Computed properties of BiTaTe4 (P2/m)

The starting structure is that of VSe2 (P-3m1), with V replaced by equal parts of Bi and Ta and Se replaced by Te in one ordered arrangement.

Structure relaxed by PBE+D3(BJ) in the program VASP.

Computing times, on virtual CPUs of a shared server
Method | k-points | One run
PBE+D3(BJ) (VASP) | 5×10×6 | 4.5 min on 1 CPU
One run is the wall time to compute the 6-atom cell from scratch, at fixed geometry with those k-points, plus any analysis of its bands, orbitals and charges, which differs between methods.

The density of states is a broadened average over interpolated bands, and can be 20% or more from the value at the Fermi level itself.

Property | PBE+D3(BJ)
Formation energy (eV/atom) | −0.163
Volume per atom (Å³) | 30.27
Density of states at E_F (states/eV per atom) | 0.28

It has no band gap in PBE+D3(BJ), and the states at the Fermi level are mainly Ta d and Te p.

The crystal is monoclinic (P2/m). Its primitive cell in fractional coordinates:
a, b, c = 7.481, 3.915, 6.21 Å; α, β, γ = 90°, 87.08°, 90°
Te 0.3566 0 0.7301
Te 0.2013 0.5 0.2848
Te 0.7987 0.5 0.7152
Te 0.6434 0 0.2699
Ta 0.5 0.5 0
Bi 0 0 0